Relaxed structures: La3YO6

One point defect at a time was put into La3YO6: La vacancy (site 2 of 3); Y-on-La antisite (site 2 of 3). The perfect cell has 30 atoms. Its lattice was held, and the atoms relaxed.

A neutral La vacancy (site 2 of 3) in La3YO6 (Cm), 30-atom cell, spin-polarized, relaxed in LDA:
29
Lattice="-3.208 0 5.7781 -6.7318 -5.7461 0.0222 6.7318 -5.7461 -0.0222" pbc="T T T"
O -0.066 -7.26 0.092
O 2.365 -5.725 0.15
O -0.066 -0.401 0.092
O -4.367 -7.682 0.172
La -2.265 -7.578 1.241
La 4.467 -5.83 1.219
Y 0.788 -5.697 1.681
Y 0.788 -1.964 1.681
Y 0.713 -9.577 1.836
O -1.422 -9.577 2.747
O 0.757 -7.626 2.808
O -5.975 -5.781 2.83
O -4.085 -3.831 2.845
O 0.756 -3.831 2.816
O -3.973 -7.674 2.873
O 2.759 -5.733 2.851
O -1.451 -5.951 3.063
O -1.451 -1.711 3.063
La -3.833 -9.577 4.124
La -3.92 -5.691 4.123
La -3.92 -1.97 4.123
La -0.842 -3.831 4.491
La -0.86 -7.651 4.601
La -7.592 -5.757 4.623
O -1.827 -9.577 5.572
O 1.109 -7.682 5.621
O -5.623 -5.726 5.643
O -2.943 -3.831 5.658
O 1.261 -3.831 5.678

A neutral Y-on-La antisite (site 2 of 3) in La3YO6 (Cm), 30-atom cell, relaxed in LDA:
30
Lattice="-3.208 0 5.7781 -6.7318 -5.7461 0.0222 6.7318 -5.7461 -0.0222" pbc="T T T"
O 6.644 -5.776 0.036
O -4.517 -7.665 0.085
O -0.087 -7.631 0.058
O 2.214 -5.742 0.063
O -4.508 -3.831 0.117
O -0.162 -3.831 0.154
La -2.287 -7.636 1.213
La 4.445 -5.771 1.191
Y -2.322 -3.831 1.182
Y 0.775 -5.719 1.744
Y 0.775 -1.942 1.744
Y 0.806 -9.577 1.762
O -1.452 -5.643 2.729
O -1.452 -2.018 2.729
O -1.48 -9.577 2.808
O 2.798 -5.771 2.848
O -3.881 -3.831 2.805
O 0.771 -7.663 2.878
O -3.934 -7.637 2.87
O -5.961 -5.745 2.9
O 0.846 -3.831 2.889
La -3.891 -9.577 4.164
La -3.921 -5.721 4.174
La -3.921 -1.941 4.174
La -0.912 -7.673 4.545
La -0.887 -3.831 4.476
La -7.644 -5.735 4.567
O 1.091 -7.745 5.695
O -5.641 -5.663 5.717
O 1.119 -3.831 5.666
